Relaxed structures: WTeSe

Sheets with different numbers of (100) layers were taken from layered WTeSe, stacked as in the bulk. Indices refer to the conventional cell of the ordered crystal (C2/m). On the hexagonal axes of the simpler crystal in which Se and Te aren't told apart, (100) is of the type {0001}. Each sheet stands free in vacuum, and its atoms and in-plane lattice relaxed.

WTeSe (C2/m), relaxed in PBE+D3(BJ) (GPAW):
{"group": "C2/m", "cell": {"a": 27.351, "b": 3.383, "c": 5.833, "beta": 100.35}, "sites": [["Se", "4i", 0.0642, 0.5, 0.2408], ["Se", "4i", 0.1853, 0, 0.8439], ["Te", "4i", 0.0539, 0, 0.7351], ["Te", "4i", 0.1944, 0.5, 0.3509], ["W", "4i", 0.1244, 0, 0.4606], ["W", "4i", 0.1245, 0.5, 0.9578]]}

A sheet of WTeSe (C2/m), 1 layer, relaxed in PBE+D3(BJ) (GPAW):
6
Lattice="5.8448 0 0 0 3.3888 0 0 0 16.7906" pbc="T T F"
Te 4.979 1.694 6.493
Se 2.063 0 6.763
W 4.008 0 8.389
W 1.086 1.694 8.385
Se 4.985 1.694 10.012
Te 2.056 0 10.282

A sheet of WTeSe (C2/m), 2 layers, relaxed in PBE+D3(BJ) (GPAW):
12
Lattice="5.8371 0 0 0 3.3854 0 0 0 23.4876" pbc="T T F"
Te 4.978 1.693 6.498
Se 2.071 0 6.762
W 4.009 0 8.395
W 1.095 1.693 8.385
Se 4.992 1.693 10.015
Te 2.054 0 10.286
Te 4.265 0 13.202
Se 1.328 1.693 13.472
W 2.31 0 15.093
W 5.224 1.693 15.103
Se 4.249 0 16.725
Te 1.341 1.693 16.99
